Relaxed structures from a DFT study of W on Sc's site in Sc2O3 (Ia-3)

They can include metastable forms and reference structures, such as a clean host or a free molecule. Learned potentials proposed many of the starting structures, and made any amorphous part.

A periodic cell (O48Sc31W, net moment 3 μB), relaxed in DD-RSH-CAM:
80
Lattice="0 0 -9.8336 0 9.8336 0 9.8336 0 0" pbc="T T T"
Sc 2.455 2.809 -9.83
O 3.526 1.291 -8.899
O 6.298 3.625 -8.894
O 1.385 6.204 -8.894
O 8.438 8.537 -8.865
O 8.859 1.394 -8.541
O 0.935 3.529 -8.543
O 3.62 3.976 -8.451
O 8.537 5.859 -8.454
O 5.857 6.303 -8.543
O 3.976 8.449 -8.541
O 6.206 0.941 -8.448
O 1.293 8.862 -8.442
Sc 4.911 2.456 -7.738
Sc -0.001 7.367 -7.726
Sc 2.808 0.002 -7.382
Sc 7.726 -0.001 -7.368
Sc 2.102 4.913 -7.379
Sc 7.019 4.919 -7.378
Sc 0.004 2.453 -7.027
Sc 4.915 7.376 -7.023
O 1.291 0.935 -6.309
O 8.538 3.975 -6.307
O 3.62 5.857 -6.303
O 6.209 8.892 -6.3
O 3.975 1.382 -6.217
O 5.855 3.531 -6.216
O 0.941 6.298 -6.211
O 8.891 8.444 -6.207
O 8.447 1.297 -5.86
O 1.382 3.62 -5.861
O 6.3 6.212 -5.858
O 3.529 8.538 -5.861
Sc 9.832 -0.001 -4.922
Sc 2.456 2.1 -4.925
Sc 7.374 2.815 -4.92
Sc 4.915 4.916 -4.918
Sc 9.832 4.917 -4.92
Sc 2.456 7.021 -4.916
Sc 7.376 7.731 -4.915
Sc 4.914 9.832 -4.919
O 6.301 1.295 -3.977
O 3.528 3.62 -3.981
O 8.45 6.212 -3.975
O 1.381 8.539 -3.978
O 0.94 1.386 -3.632
O 8.893 3.535 -3.626
O 3.976 6.303 -3.625
O 5.858 8.45 -3.623
O 3.623 0.942 -3.538
O 6.21 3.976 -3.535
O 1.293 5.856 -3.532
O 8.541 8.897 -3.531
Sc 4.915 2.459 -2.816
Sc 9.829 7.379 -2.81
Sc 2.816 4.916 -2.46
Sc 7.727 4.918 -2.459
Sc 2.109 9.832 -2.469
Sc 7.024 9.829 -2.457
Sc -0.001 2.465 -2.11
Sc 4.918 7.376 -2.105
O 8.538 0.972 -1.396
O 1.296 3.974 -1.387
O 6.211 5.859 -1.386
O 3.628 8.893 -1.388
O 5.857 1.384 -1.3
O 3.973 3.529 -1.296
O 8.895 6.303 -1.296
O 0.971 8.44 -1.297
O 1.394 1.295 -0.973
O 8.447 3.629 -0.944
O 3.534 6.21 -0.943
O 6.303 8.542 -0.94
Sc 4.916 0.002 -0.002
W 9.833 0 -0.002
Sc 7.364 2.109 -0.004
Sc 0 4.916 -0.003
Sc 4.915 4.915 -0.004
Sc 7.377 7.025 -0.008
Sc 2.465 7.725 -0.001

A periodic cell (O48Sc31W, charge -1, net moment 2 μB), relaxed in DD-RSH-CAM:
80
Lattice="0 0 -9.8336 0 9.8336 0 9.8336 0 0" pbc="T T T"
Sc 7.379 7.045 -9.833
W 0.114 0.115 -9.721
Sc 2.362 2.734 -9.747
O 3.62 1.301 -8.951
O 6.285 3.629 -8.896
O 1.379 6.205 -8.904
O 8.476 8.574 -8.864
O 3.967 8.466 -8.552
O 6.204 0.931 -8.456
O 8.775 1.434 -8.536
O 0.884 3.62 -8.535
O 8.52 5.876 -8.462
O 5.85 6.31 -8.541
O 3.599 3.958 -8.44
O 1.299 8.777 -8.402
Sc 4.92 2.454 -7.741
Sc 9.819 7.36 -7.714
Sc 2.733 0.09 -7.472
Sc 7.717 0.002 -7.375
Sc 2.094 4.921 -7.382
Sc 7.025 4.915 -7.375
Sc 0.088 2.363 -7.101
Sc 4.89 7.393 -7.027
O 8.536 3.983 -6.304
O 3.617 5.86 -6.3
O 6.204 8.889 -6.304
O 1.3 0.886 -6.215
O 3.957 1.396 -6.235
O 5.859 3.536 -6.218
O 0.939 6.286 -6.207
O 8.873 8.434 -6.193
O 8.464 1.284 -5.868
O 1.395 3.6 -5.878
O 6.291 6.214 -5.862
O 3.531 8.537 -5.852
Sc 2.453 2.095 -4.915
Sc 7.392 2.809 -4.945
Sc 4.914 4.915 -4.921
Sc 9.831 4.894 -4.934
Sc 2.459 7.026 -4.921
Sc 7.368 7.719 -4.912
Sc 4.901 9.832 -4.942
Sc 9.825 9.825 -4.903
O 6.309 1.294 -3.984
O 3.535 3.618 -3.976
O 8.456 6.212 -3.973
O 1.373 8.521 -3.959
O 0.93 1.38 -3.631
O 8.888 3.532 -3.63
O 3.973 6.293 -3.622
O 5.861 8.457 -3.624
O 3.629 0.94 -3.549
O 6.214 3.975 -3.543
O 1.294 5.852 -3.526
O 8.537 8.881 -3.516
Sc 4.915 2.46 -2.81
Sc 0.002 7.38 -2.792
Sc 7.044 0.003 -2.456
Sc 7.719 4.924 -2.466
Sc 2.12 9.82 -2.476
Sc 2.808 4.891 -2.442
Sc 0.001 2.462 -2.118
Sc 4.923 7.369 -2.117
O 8.572 0.972 -1.359
O 1.283 3.968 -1.37
O 6.211 5.863 -1.378
O 3.641 8.873 -1.402
O 5.876 1.373 -1.315
O 3.982 3.532 -1.299
O 8.881 6.321 -1.296
O 0.971 8.477 -1.262
O 1.432 1.3 -1.06
O 8.433 3.642 -0.962
O 6.319 8.539 -0.954
O 3.531 6.205 -0.947
Sc 7.359 2.121 -0.016
Sc 4.893 4.902 -0.004
Sc 9.824 4.932 -0.009
Sc 2.46 7.718 0
Sc 4.931 9.826 -0.01
